Relaxed structures: InTe

Biaxial strain was applied to InTe in the (001) plane. Positive strain is tensile. The atoms and the rest of the lattice relaxed, so that the only stress is the imposed one.

InTe (C2/m), -0.75% biaxial strain in the (001) plane, relaxed in PBE+D3(BJ) (VASP):
{"group": "C2/m", "cell": {"a": 12.289, "b": 4.423, "c": 4.779, "beta": 109.99}, "sites": [["In", "4i", 0.1114, 0, 0.9721], ["Te", "4i", 0.1512, 0.5, 0.6206]]}

InTe (C2/m), +0.75% biaxial strain in the (001) plane, relaxed in PBE+D3(BJ) (VASP):
{"group": "C2/m", "cell": {"a": 12.475, "b": 4.49, "c": 4.651, "beta": 110.32}, "sites": [["In", "4i", 0.1127, 0, 0.9837], ["Te", "4i", 0.1487, 0.5, 0.6184]]}

InTe (C2/m), +1.5% biaxial strain in the (001) plane, relaxed in PBE+D3(BJ) (VASP):
{"group": "C2/m", "cell": {"a": 12.568, "b": 4.523, "c": 4.599, "beta": 110.53}, "sites": [["In", "4i", 0.1132, 0, 0.9891], ["Te", "4i", 0.1476, 0.5, 0.6177]]}

InTe (C2/m), +1.5% biaxial strain in the (001) plane, other dimensions held, relaxed in PBE+D3(BJ) (VASP):
{"group": "C2/m", "cell": {"a": 12.568, "b": 4.523, "c": 4.723, "beta": 110.43}, "sites": [["In", "4i", 0.1122, 0, 0.9796], ["Te", "4i", 0.1498, 0.5, 0.6238]]}
